Relaxed structures: Ni3Pb2S2

In Ni3Pb2S2, every S atom was replaced by O or Se. Each began in the structure of Ni3Pb2S2, and the atoms and the lattice relaxed within its symmetry.

Ni3Pb2S2 (R-3m), relaxed in PBEsol (VASP):
{"group": "R-3m", "cell": {"a": 5.554, "c": 13.518}, "sites": [["Ni", "9d", 0, 0.5, 0.5], ["Pb", "3a", 0, 0, 0], ["Pb", "3b", 0, 0, 0.5], ["S", "6c", 0, 0, 0.274]]}

Ni3Pb2S2 (R-3m), relaxed in LDA (CP2K):
{"group": "R-3m", "cell": {"a": 5.46, "c": 13.318}, "sites": [["Ni", "9d", 0, 0.5, 0.5], ["Pb", "3a", 0, 0, 0], ["Pb", "3b", 0, 0, 0.5], ["S", "6c", 0, 0, 0.2761]]}

Ni3Pb2O2 (R-3m), unstable to distortion according to a learned potential, relaxed in LDA (CP2K):
{"group": "R-3m", "cell": {"a": 5.35, "c": 12.528}, "sites": [["Ni", "9d", 0, 0.5, 0.5], ["O", "6c", 0, 0, 0.2494], ["Pb", "3a", 0, 0, 0], ["Pb", "3b", 0, 0, 0.5]]}

Ni3Pb2Se2 (R-3m), relaxed in PBEsol (VASP):
{"group": "R-3m", "cell": {"a": 5.574, "c": 14.228}, "sites": [["Ni", "9d", 0, 0.5, 0.5], ["Pb", "3a", 0, 0, 0], ["Pb", "3b", 0, 0, 0.5], ["Se", "6c", 0, 0, 0.2805]]}

Ni3Pb2Se2 (R-3m), relaxed in LDA (CP2K):
{"group": "R-3m", "cell": {"a": 5.474, "c": 14.057}, "sites": [["Ni", "9d", 0, 0.5, 0.5], ["Pb", "3a", 0, 0, 0], ["Pb", "3b", 0, 0, 0.5], ["Se", "6c", 0, 0, 0.2828]]}

Ni3Pb2Se2 (R-3m), held on the lattice of Ni3Pb2S2, relaxed in PBEsol (VASP):
{"group": "R-3m", "cell": {"a": 5.553, "c": 13.524}, "sites": [["Ni", "9d", 0, 0.5, 0.5], ["Pb", "3a", 0, 0, 0], ["Pb", "3b", 0, 0, 0.5], ["Se", "6c", 0, 0, 0.2841]]}

Ni3Pb2Se2 (R-3m), held on the lattice of Ni3Pb2S2, relaxed in LDA (CP2K):
{"group": "R-3m", "cell": {"a": 5.458, "c": 13.323}, "sites": [["Ni", "9d", 0, 0.5, 0.5], ["Pb", "3a", 0, 0, 0], ["Pb", "3b", 0, 0, 0.5], ["Se", "6c", 0, 0, 0.2863]]}
